Crystal record: In2Al3Ga3N2As6 (C2)

In2Al3Ga3N2As6 was derived from InGa3PAs3 (Pmm2; itself made from GaAs by substitution) by replacing P by N, then replacing 50% of the Ga by Al in an ordered pattern.

VASP relaxed the cell in PBE, with PBE PAW potentials (N, Al, Ga_d, As, In_d), a 520 eV cutoff, Gaussian smearing of 0.02 eV. A copy was also relaxed with the machine-learned potential PET-OMAD-S.

Computing times, on virtual CPUs of a shared server
Method | k-points | One run
PBE (VASP) | 4×4×4 | not given
r2SCAN (GPAW) | 4×4×4 | 11 min on 8 CPUs
PBEsol0 (VASP) | 2×2×2 | not given
PET-OMAD-S | n/a | 1.2 s on 1 CPU
One run is the wall time to compute the 16-atom cell from scratch, at fixed geometry with those k-points, plus any analysis of its bands, orbitals and charges, which differs between methods.

Method | Formation energy (eV/atom) | Volume per atom (Å³) | Bulk modulus (GPa)
PBE | −0.302 | 21.33 | n/a
PET-OMAD-S | −0.302 | 20.56 | 76

It has no band gap in PBE. The tight-binding model GFN1-xTB has no result, as it failed a test of convergence.

At 0 K, PET-OMAD-S finds no imaginary vibration in a supercell of 64 atoms.

The crystal is monoclinic (C2). Its primitive cell in fractional coordinates:
a, b, c = 6.789, 6.789, 7.816 Å; α, β, γ = 90°, 90°, 71.28°
N 0.6065 0.6065 0.4973
N 0.1065 0.1065 0.5027
Ga 0.01 0.01 0.2843
Ga 0.51 0.51 0.7157
Ga 0.5112 0.0112 0
Al 0.5155 0.5157 0.2906
Al 0.0157 0.0155 0.7094
Al 0.0111 0.5111 0
As 0.6286 0.6274 0.002
As 0.1274 0.1286 0.998
As 0.6286 0.1353 0.2598
As 0.1354 0.6286 0.2586
As 0.6353 0.1286 0.7402
As 0.1286 0.6354 0.7414
In 0.4646 0.9646 0.5
In 0.9652 0.4652 0.5

In has 2 As at 2.63 to 2.64 and 2 N at 2.31 Å.